Relaxed structures: HfZrTiSe6

In HfZrTiSe6, every Se atom was replaced by S or Te. Each began in the structure of HfZrTiSe6, and the atoms and the lattice relaxed within its symmetry.

HfZrTiSe6 (P312), relaxed in LDA (VASP):
{"group": "P312", "cell": {"a": 6.246, "c": 5.895}, "sites": [["Hf", "1a", 0, 0, 0], ["Se", "6l", 0.0128, 0.3431, 0.2659], ["Ti", "1c", "1/3", "2/3", 0], ["Zr", "1e", "2/3", "1/3", 0]]}

HfZrTiSe6 (P312), relaxed in optB88-vdW (CP2K):
{"group": "P312", "cell": {"a": 6.43, "c": 6.196}, "sites": [["Hf", "1a", 0, 0, 0], ["Se", "6l", 0.0117, 0.3419, 0.2531], ["Ti", "1c", "1/3", "2/3", 0], ["Zr", "1e", "2/3", "1/3", 0]]}

HfZrTiS6 (P312), relaxed in rVV10 (our DFT code):
{"group": "P312", "cell": {"a": 6.252, "c": 5.8}, "sites": [["Hf", "1a", 0, 0, 0], ["S", "6l", 0.0133, 0.3441, 0.249], ["Ti", "1c", "1/3", "2/3", 0], ["Zr", "1e", "2/3", "1/3", 0]]}

HfZrTiS6 (P312), relaxed in LDA (VASP):
{"group": "P312", "cell": {"a": 6.061, "c": 5.595}, "sites": [["Hf", "1a", 0, 0, 0], ["S", "6l", 0.0142, 0.3444, 0.2571], ["Ti", "1c", "1/3", "2/3", 0], ["Zr", "1e", "2/3", "1/3", 0]]}

HfZrTiS6 (P312), relaxed in HSE06+D3(BJ) (our DFT code):
{"group": "P312", "cell": {"a": 6.115, "c": 5.615}, "sites": [["Hf", "1a", 0, 0, 0], ["S", "6l", 0.0142, 0.3456, 0.2545], ["Ti", "1c", "1/3", "2/3", 0], ["Zr", "1e", "2/3", "1/3", 0]]}

HfZrTiS6 (P312), relaxed in optB88-vdW (CP2K):
{"group": "P312", "cell": {"a": 6.18, "c": 5.766}, "sites": [["Hf", "1a", 0, 0, 0], ["S", "6l", 0.0132, 0.3432, 0.2495], ["Ti", "1c", "1/3", "2/3", 0], ["Zr", "1e", "2/3", "1/3", 0]]}

HfZrTiTe6 (P312), relaxed in rVV10 (our DFT code):
{"group": "P312", "cell": {"a": 6.86, "c": 6.689}, "sites": [["Hf", "1a", 0, 0, 0], ["Te", "6l", 0.0102, 0.3413, 0.2636], ["Ti", "1c", "1/3", "2/3", 0], ["Zr", "1e", "2/3", "1/3", 0]]}

HfZrTiTe6 (P312), relaxed in LDA (VASP):
{"group": "P312", "cell": {"a": 6.578, "c": 6.426}, "sites": [["Hf", "1a", 0, 0, 0], ["Te", "6l", 0.0107, 0.3415, 0.2736], ["Ti", "1c", "1/3", "2/3", 0], ["Zr", "1e", "2/3", "1/3", 0]]}

HfZrTiTe6 (P312), relaxed in HSE06+D3(BJ) (our DFT code):
{"group": "P312", "cell": {"a": 6.615, "c": 6.374}, "sites": [["Hf", "1a", 0, 0, 0], ["Te", "6l", 0.0108, 0.3426, 0.2741], ["Ti", "1c", "1/3", "2/3", 0], ["Zr", "1e", "2/3", "1/3", 0]]}

HfZrTiTe6 (P312), relaxed in optB88-vdW (CP2K):
{"group": "P312", "cell": {"a": 6.851, "c": 6.799}, "sites": [["Hf", "1a", 0, 0, 0], ["Te", "6l", 0.0096, 0.3406, 0.2576], ["Ti", "1c", "1/3", "2/3", 0], ["Zr", "1e", "2/3", "1/3", 0]]}

HfZrTiS6 (P312), held on the lattice of HfZrTiSe6, relaxed in r2SCAN+D3(BJ) (our DFT code):
{"group": "P312", "cell": {"a": 6.407, "c": 6.137}, "sites": [["Hf", "1a", 0, 0, 0], ["S", "6l", 0.0133, 0.3436, 0.2244], ["Ti", "1c", "1/3", "2/3", 0], ["Zr", "1e", "2/3", "1/3", 0]]}

HfZrTiS6 (P312), held on the lattice of HfZrTiSe6, relaxed in rVV10 (our DFT code):
{"group": "P312", "cell": {"a": 6.478, "c": 6.143}, "sites": [["Hf", "1a", 0, 0, 0], ["S", "6l", 0.0129, 0.3436, 0.227], ["Ti", "1c", "1/3", "2/3", 0], ["Zr", "1e", "2/3", "1/3", 0]]}

HfZrTiS6 (P312), held on the lattice of HfZrTiSe6, relaxed in LDA (VASP):
{"group": "P312", "cell": {"a": 6.246, "c": 5.895}, "sites": [["Hf", "1a", 0, 0, 0], ["S", "6l", 0.0139, 0.344, 0.2365], ["Ti", "1c", "1/3", "2/3", 0], ["Zr", "1e", "2/3", "1/3", 0]]}

HfZrTiS6 (P312), held on the lattice of HfZrTiSe6, relaxed in HSE06+D3(BJ) (our DFT code):
{"group": "P312", "cell": {"a": 6.308, "c": 5.912}, "sites": [["Hf", "1a", 0, 0, 0], ["S", "6l", 0.014, 0.3454, 0.2352], ["Ti", "1c", "1/3", "2/3", 0], ["Zr", "1e", "2/3", "1/3", 0]]}

HfZrTiS6 (P312), held on the lattice of HfZrTiSe6, relaxed in optB88-vdW (CP2K):
{"group": "P312", "cell": {"a": 6.43, "c": 6.197}, "sites": [["Hf", "1a", 0, 0, 0], ["S", "6l", 0.0129, 0.3427, 0.2237], ["Ti", "1c", "1/3", "2/3", 0], ["Zr", "1e", "2/3", "1/3", 0]]}
